KInBr3 (R3)

KInBr3 was derived from KInCl3 (R3) by replacing Cl by Br.

Method
Our DFT code relaxed the cell in HSE06, with our DFT code's soft PAW datasets, plane waves to 420 eV, Gaussian smearing of 0.02 eV. That geometry also served for G0W0@r2SCAN (VASP). A copy was also relaxed with r2SCAN (our DFT code).

Computing times, on virtual CPUs of a shared AMD EPYC server
Method | k-points | One run
HSE06 (our DFT code) | 4×4×4 | 54 s on 4 CPUs
r2SCAN (our DFT code) | 4×4×4 | 60 s on 1 CPU
r2SCAN+D3(BJ) (VASP) | 4×4×4 | not given
TASK (GPAW) | 4×4×4 | not given
r2SCAN0 (VASP) | 2×2×2 | not given
G0W0@r2SCAN (VASP) | 2×2×2 | not given
evGW0@r2SCAN (VASP) | 2×2×2 | not given
One run is the wall time to compute the 10-atom cell from scratch, at fixed geometry with those k-points, plus any analysis of its bands, orbitals and charges, which differs between methods.

The G0W0@r2SCAN gap is rough, as its basis and k-mesh aren't fully converged. The formation energy's elemental references include the Br2 molecule.

Properties
Property | Method and value
Band gap (eV) | HSE06 gives 2.39, G0W0@r2SCAN gives 3.41, r2SCAN gives 1.70
Formation energy (eV/atom) | HSE06 gives −1.338, r2SCAN gives −1.460
Volume per atom (Å³) | HSE06 gives 37.59, r2SCAN gives 36.57
Harmonic-mean electron mass (m_e) | HSE06 gives 0.507, r2SCAN gives 0.485

In HSE06 the gap is indirect. The self-consistent evGW0@r2SCAN in the program VASP gives a band gap of 3.62 eV. LDA in our DFT code disagrees on the volume per atom, giving 33.04 Å³.

Stability
At 0 K, PBEsol in our DFT code finds no imaginary vibration at the zone centre.

Structure
data_KInBr3
_symmetry_space_group_name_H-M 'R3'
_symmetry_Int_Tables_number 146
_cell_length_a 7.973
_cell_length_b 7.973
_cell_length_c 20.483
_cell_angle_alpha 90
_cell_angle_beta 90
_cell_angle_gamma 120
loop_
_atom_site_label
_atom_site_fract_x
_atom_site_fract_y
_atom_site_fract_z
Br1 0.3636 0.2821 0.1075
Br2 0.0834 0.3766 0.2878
K1 0 0 0.0013
K2 0 0 0.4913
In1 0 0 0.2115
In2 0 0 0.7022